Relaxed structures: VAg3

In VAg3, every V atom was replaced by Al, Cr, Fe or Zr. Each began in the structure of VAg3, and the atoms and the lattice relaxed within its symmetry.

VAg3 (Pm-3m), spin-polarized, relaxed in r2SCAN (VASP):
{"group": "Pm-3m", "cell": {"a": 4.107}, "sites": [["Ag", "3c", 0, 0.5, 0.5], ["V", "1a", 0, 0, 0]]}

VAg3 (Pm-3m), spin-polarized, relaxed in PBEsol (VASP):
{"group": "Pm-3m", "cell": {"a": 4.045}, "sites": [["Ag", "3c", 0, 0.5, 0.5], ["V", "1a", 0, 0, 0]]}

VAg3 (Pm-3m), spin-polarized, relaxed in LDA (GPAW):
{"group": "Pm-3m", "cell": {"a": 3.993}, "sites": [["Ag", "3c", 0, 0.5, 0.5], ["V", "1a", 0, 0, 0]]}

VAg3 (Pm-3m), spin-polarized, relaxed in r2SCAN+rVV10 (VASP):
{"group": "Pm-3m", "cell": {"a": 4.084}, "sites": [["Ag", "3c", 0, 0.5, 0.5], ["V", "1a", 0, 0, 0]]}

VAg3 (Pm-3m), spin-polarized, relaxed in TM (VASP):
{"group": "Pm-3m", "cell": {"a": 4.063}, "sites": [["Ag", "3c", 0, 0.5, 0.5], ["V", "1a", 0, 0, 0]]}

VAg3 (Pm-3m), spin-polarized, relaxed in WC (SIESTA):
{"group": "Pm-3m", "cell": {"a": 4.065}, "sites": [["Ag", "3c", 0, 0.5, 0.5], ["V", "1a", 0, 0, 0]]}

AlAg3 (Pm-3m), relaxed in r2SCAN (VASP):
{"group": "Pm-3m", "cell": {"a": 4.054}, "sites": [["Ag", "3c", 0, 0.5, 0.5], ["Al", "1a", 0, 0, 0]]}

AlAg3 (Pm-3m), relaxed in LDA (GPAW):
{"group": "Pm-3m", "cell": {"a": 3.975}, "sites": [["Ag", "3c", 0, 0.5, 0.5], ["Al", "1a", 0, 0, 0]]}

AlAg3 (Pm-3m), relaxed in r2SCAN+rVV10 (VASP):
{"group": "Pm-3m", "cell": {"a": 4.037}, "sites": [["Ag", "3c", 0, 0.5, 0.5], ["Al", "1a", 0, 0, 0]]}

AlAg3 (Pm-3m), relaxed in TM (VASP):
{"group": "Pm-3m", "cell": {"a": 4.026}, "sites": [["Ag", "3c", 0, 0.5, 0.5], ["Al", "1a", 0, 0, 0]]}

CrAg3 (Pm-3m), spin-polarized, relaxed in PBEsol (VASP):
{"group": "Pm-3m", "cell": {"a": 4.039}, "sites": [["Ag", "3c", 0, 0.5, 0.5], ["Cr", "1a", 0, 0, 0]]}

CrAg3 (Pm-3m), spin-polarized, relaxed in LDA (GPAW):
{"group": "Pm-3m", "cell": {"a": 3.984}, "sites": [["Ag", "3c", 0, 0.5, 0.5], ["Cr", "1a", 0, 0, 0]]}

CrAg3 (Pm-3m), spin-polarized, relaxed in r2SCAN+rVV10 (VASP):
{"group": "Pm-3m", "cell": {"a": 4.076}, "sites": [["Ag", "3c", 0, 0.5, 0.5], ["Cr", "1a", 0, 0, 0]]}

CrAg3 (Pm-3m), spin-polarized, relaxed in TM (VASP):
{"group": "Pm-3m", "cell": {"a": 4.051}, "sites": [["Ag", "3c", 0, 0.5, 0.5], ["Cr", "1a", 0, 0, 0]]}

FeAg3 (Pm-3m), spin-polarized, not the ground state, relaxed in r2SCAN (VASP):
{"group": "Pm-3m", "cell": {"a": 4.032}, "sites": [["Ag", "3c", 0, 0.5, 0.5], ["Fe", "1a", 0, 0, 0]]}

FeAg3 (Pm-3m), spin-polarized, not the ground state, relaxed in LDA (GPAW):
{"group": "Pm-3m", "cell": {"a": 3.921}, "sites": [["Ag", "3c", 0, 0.5, 0.5], ["Fe", "1a", 0, 0, 0]]}

FeAg3 (Pm-3m), spin-polarized, not the ground state, relaxed in r2SCAN+rVV10 (VASP):
{"group": "Pm-3m", "cell": {"a": 4.014}, "sites": [["Ag", "3c", 0, 0.5, 0.5], ["Fe", "1a", 0, 0, 0]]}

FeAg3 (Pm-3m), spin-polarized, not the ground state, relaxed in TM (VASP):
{"group": "Pm-3m", "cell": {"a": 3.99}, "sites": [["Ag", "3c", 0, 0.5, 0.5], ["Fe", "1a", 0, 0, 0]]}

FeAg3 (Pm-3m), spin-polarized, not the ground state, relaxed in WC (SIESTA):
{"group": "Pm-3m", "cell": {"a": 3.999}, "sites": [["Ag", "3c", 0, 0.5, 0.5], ["Fe", "1a", 0, 0, 0]]}

ZrAg3 (Pm-3m), unstable to distortion according to a learned potential, relaxed in r2SCAN (VASP):
{"group": "Pm-3m", "cell": {"a": 4.237}, "sites": [["Ag", "3c", 0, 0.5, 0.5], ["Zr", "1a", 0, 0, 0]]}

ZrAg3 (Pm-3m), unstable to distortion according to a learned potential, relaxed in PBEsol (VASP):
{"group": "Pm-3m", "cell": {"a": 4.189}, "sites": [["Ag", "3c", 0, 0.5, 0.5], ["Zr", "1a", 0, 0, 0]]}

ZrAg3 (Pm-3m), unstable to distortion according to a learned potential, relaxed in LDA (GPAW):
{"group": "Pm-3m", "cell": {"a": 4.141}, "sites": [["Ag", "3c", 0, 0.5, 0.5], ["Zr", "1a", 0, 0, 0]]}

ZrAg3 (Pm-3m), unstable to distortion according to a learned potential, relaxed in r2SCAN+rVV10 (VASP):
{"group": "Pm-3m", "cell": {"a": 4.217}, "sites": [["Ag", "3c", 0, 0.5, 0.5], ["Zr", "1a", 0, 0, 0]]}

ZrAg3 (Pm-3m), unstable to distortion according to a learned potential, relaxed in TM (VASP):
{"group": "Pm-3m", "cell": {"a": 4.205}, "sites": [["Ag", "3c", 0, 0.5, 0.5], ["Zr", "1a", 0, 0, 0]]}

ZrAg3 (Pm-3m), held on the lattice of VAg3, relaxed in r2SCAN (VASP):
{"group": "Pm-3m", "cell": {"a": 4.107}, "sites": [["Ag", "3c", 0, 0.5, 0.5], ["Zr", "1a", 0, 0, 0]]}

ZrAg3 (Pm-3m), held on the lattice of VAg3, relaxed in PBEsol (VASP):
{"group": "Pm-3m", "cell": {"a": 4.045}, "sites": [["Ag", "3c", 0, 0.5, 0.5], ["Zr", "1a", 0, 0, 0]]}

ZrAg3 (Pm-3m), held on the lattice of VAg3, relaxed in LDA (GPAW):
{"group": "Pm-3m", "cell": {"a": 3.993}, "sites": [["Ag", "3c", 0, 0.5, 0.5], ["Zr", "1a", 0, 0, 0]]}

ZrAg3 (Pm-3m), held on the lattice of VAg3, relaxed in r2SCAN+rVV10 (VASP):
{"group": "Pm-3m", "cell": {"a": 4.084}, "sites": [["Ag", "3c", 0, 0.5, 0.5], ["Zr", "1a", 0, 0, 0]]}

ZrAg3 (Pm-3m), held on the lattice of VAg3, relaxed in TM (VASP):
{"group": "Pm-3m", "cell": {"a": 4.063}, "sites": [["Ag", "3c", 0, 0.5, 0.5], ["Zr", "1a", 0, 0, 0]]}
